Relaxed structures: HfNiAl

A uniaxial stress strained HfNiAl along [1-100]. Positive strain is tensile. Indices refer to the conventional cell of the ordered crystal (P-62m). The atoms and the rest of the lattice relaxed, so that the only stress is the imposed one.

HfNiAl (P-62m), -1.2% uniaxial strain along [1-100], relaxed in r2SCAN (VASP):
{"group": "Amm2", "cell": {"a": 3.469, "b": 11.696, "c": 6.798}, "sites": [["Al", "2a", 0, 0, 0.7514], ["Al", "4d", 0, 0.1242, 0.1241], ["Hf", "2b", 0.5, 0, 0.4107], ["Hf", "4e", 0.5, 0.2056, 0.7949], ["Ni", "2b", 0.5, 0, 0.9999], ["Ni", "4d", 0, 0.1666, 0.4999]]}

HfNiAl (P-62m), -1.2% uniaxial strain along [1-100], relaxed in PBEsol (VASP):
{"group": "Amm2", "cell": {"a": 3.461, "b": 11.654, "c": 6.771}, "sites": [["Al", "2a", 0, 0, 0.7501], ["Al", "4d", 0, 0.1248, 0.1248], ["Hf", "2b", 0.5, 0, 0.4101], ["Hf", "4e", 0.5, 0.2052, 0.7953], ["Ni", "2b", 0.5, 0, 0.9999], ["Ni", "4d", 0, 0.1666, 0.4999]]}

HfNiAl (P-62m), -2.4% uniaxial strain along [1-100], relaxed in r2SCAN (VASP):
{"group": "Amm2", "cell": {"a": 3.539, "b": 11.554, "c": 6.738}, "sites": [["Al", "2a", 0, 0, 0.7529], ["Al", "4d", 0, 0.1234, 0.1233], ["Hf", "2b", 0.5, 0, 0.4121], ["Hf", "4e", 0.5, 0.2063, 0.7943], ["Ni", "2b", 0.5, 0, 0.0001], ["Ni", "4d", 0, 0.1666, 0.4998]]}

HfNiAl (P-62m), -2.4% uniaxial strain along [1-100], relaxed in PBEsol (VASP):
{"group": "Amm2", "cell": {"a": 3.53, "b": 11.513, "c": 6.713}, "sites": [["Al", "2a", 0, 0, 0.7516], ["Al", "4d", 0, 0.1241, 0.124], ["Hf", "2b", 0.5, 0, 0.4114], ["Hf", "4e", 0.5, 0.206, 0.7947], ["Ni", "2b", 0.5, 0, 0.0001], ["Ni", "4d", 0, 0.1666, 0.4998]]}

HfNiAl (P-62m), -3.6% uniaxial strain along [1-100], relaxed in r2SCAN (VASP):
{"group": "Amm2", "cell": {"a": 3.588, "b": 11.412, "c": 6.711}, "sites": [["Al", "2a", 0, 0, 0.7536], ["Al", "4d", 0, 0.1231, 0.123], ["Hf", "2b", 0.5, 0, 0.4128], ["Hf", "4e", 0.5, 0.2068, 0.7941], ["Ni", "2b", 0.5, 0, 0.0004], ["Ni", "4d", 0, 0.1666, 0.4995]]}

HfNiAl (P-62m), -3.6% uniaxial strain along [1-100], relaxed in PBEsol (VASP):
{"group": "Amm2", "cell": {"a": 3.574, "b": 11.371, "c": 6.692}, "sites": [["Al", "2a", 0, 0, 0.7521], ["Al", "4d", 0, 0.1237, 0.1237], ["Hf", "2b", 0.5, 0, 0.4122], ["Hf", "4e", 0.5, 0.2065, 0.7945], ["Ni", "2b", 0.5, 0, 0.0003], ["Ni", "4d", 0, 0.1666, 0.4995]]}

HfNiAl (P-62m), -3.6% uniaxial strain along [1-100], other dimensions held, relaxed in r2SCAN (VASP):
{"group": "Amm2", "cell": {"a": 3.417, "b": 11.412, "c": 6.835}, "sites": [["Al", "2a", 0, 0, 0.7499], ["Al", "4d", 0, 0.1242, 0.1241], ["Hf", "2b", 0.5, 0, 0.4096], ["Hf", "4e", 0.5, 0.206, 0.7967], ["Ni", "2b", 0.5, 0, 0.9995], ["Ni", "4d", 0, 0.1665, 0.4997]]}

HfNiAl (P-62m), -3.6% uniaxial strain along [1-100], other dimensions held, relaxed in PBEsol (VASP):
{"group": "Amm2", "cell": {"a": 3.406, "b": 11.371, "c": 6.81}, "sites": [["Al", "2a", 0, 0, 0.7487], ["Al", "4d", 0, 0.1249, 0.1249], ["Hf", "2b", 0.5, 0, 0.409], ["Hf", "4e", 0.5, 0.2056, 0.797], ["Ni", "2b", 0.5, 0, 0.9994], ["Ni", "4d", 0, 0.1665, 0.4996]]}
